Monoclinic SrAgIn from first principles

The starting structure is a calculated one from the Alexandria database (agm005595080).

How was it computed?
The geometry is from r2SCAN (500 eV cutoff) under symmetry constraints. Values from the hybrid HSE06 follow a separate relaxation.

Computing times, on virtual CPUs of a shared AMD EPYC server
Method | k-points | One run
r2SCAN | 8×8×6 | 90 s on 1 CPU
r2SCAN+SOC | 8×8×6 | 1.7 min on 2 CPUs
HSE06 | 7×7×5 | 41 s on 6 CPUs
HISS | 7×7×5 | 44 s on 6 CPUs
One run is the wall time to compute the 6-atom cell from scratch, at fixed geometry with those k-points, plus any analysis of its bands, orbitals and charges, which differs between methods.

The plasma energy is the unscreened one, from the bands' slopes on the Fermi surface, which was sampled on a fine grid of its own, and not on the k-mesh. It is not the plasmon's energy, which is shifted by transitions between bands. Among metals that have been measured, Drude fits to optical data mostly come within 10% of such values for simple and noble metals. They are up to about 40% lower for transition metals and their compounds, and lower still for strongly correlated ones. The mean over directions is a root mean square. The resistivity is only the part that phonons cause in a perfect, ordered crystal, by the Boltzmann equation with harmonic phonons and no thermal expansion. In tests, half of 74 compounds measured 1.1 to 2 times r2SCAN's value, or 1.2 to 2.1 times PBEsol's, in part from their defects. A quarter measured more, carbides often several times as much, and a few about a third less than was computed. The mean over directions is the inverse of the mean conductivity, and is near a polycrystal's value. HSE06 tends to make a metal's bands too wide and its moments too large, so a GGA is often nearer to measurement.

What does the calculation predict?
Property | Method and value
Formation energy (eV/atom) | r2SCAN gives −0.432, HSE06 gives −0.388
Volume per atom (Å³) | r2SCAN gives 27.67, HSE06 gives 28.36
Resistivity from phonons at 300 K (mean over directions), in μΩ cm | r2SCAN gives 36.5
Drude plasma energy (mean over directions), in eV | r2SCAN gives 3.66

It has no band gap in r2SCAN. It has none in HSE06 or HISS either.

What has been measured?
A sample of this composition has been made, with a cell that fits Imm2 (Stein et al., 2017).

What is known of its stability?
At 0 K, r2SCAN finds no imaginary vibration in a supercell of 48 atoms.

Where are the atoms?
The crystal is monoclinic (C2/m). Its primitive cell in extended XYZ format, in Å:
6
Lattice="5.5868 -2.4927 -0.0696 5.5868 2.4927 -0.0696 -5.2906 0 6.0268" pbc="T T T"
Sr -1.034 0 1.841
Sr 6.918 0 4.047
Ag 2.313 0 1.62
Ag 3.57 0 4.267
In -1.041 0 5.335
In 6.925 0 0.553